Hexagonal NaPt3C from first principles

This crystal was modelled from NaPt3B (P6/mmm) by replacing B by C.

Method
Structure relaxed by r2SCAN in the program VASP. Relaxed separately: PBE (VASP) and the machine-learned potential SevenNet-0.

Computing times, on virtual CPUs of a shared server
Method | k-points | One run
r2SCAN (VASP) | 7×7×6 | not given
r2SCAN (GPAW) | 7×7×6 | 2.3 min on 6 CPUs
PBE (VASP) | 7×7×6 | not given
SevenNet-0 | n/a | under 1 s on 1 CPU
One run is the wall time to compute the 10-atom cell from scratch, at fixed geometry with those k-points, plus any analysis of its bands, orbitals and charges, which differs between methods.

The density of states is a broadened average over interpolated bands, and can be 20% or more from the value at the Fermi level itself. The formation energy's elemental references include diamond-cubic C.

Properties
Formation energy (eV/atom): r2SCAN gives −0.007, PBE gives 0.035, SevenNet-0 gives 0.041
Volume per atom (Å³): r2SCAN gives 14.67, PBE gives 14.96, SevenNet-0 gives 15.02
Density of states at E_F (states/eV per atom): r2SCAN gives 0.20, PBE gives 0.22

It has no band gap in r2SCAN, and the states at the Fermi level are mainly Pt d.

Stability
At 0 K, SevenNet-0 finds it unstable, with imaginary vibration at the zone centre (down to 142i cm⁻¹).

Structure
{"space_group": "P6/mmm (No. 191)", "abc_angstrom": [5.588, 5.588, 5.423], "angles": [90, 90, 120], "sites": [["C", "2d", 0.3333, 0.6667, 0.5], ["Na", "1b", 0, 0, 0.5], ["Na", "1a", 0, 0, 0], ["Pt", "6i", 0, 0.5, 0.2462]]}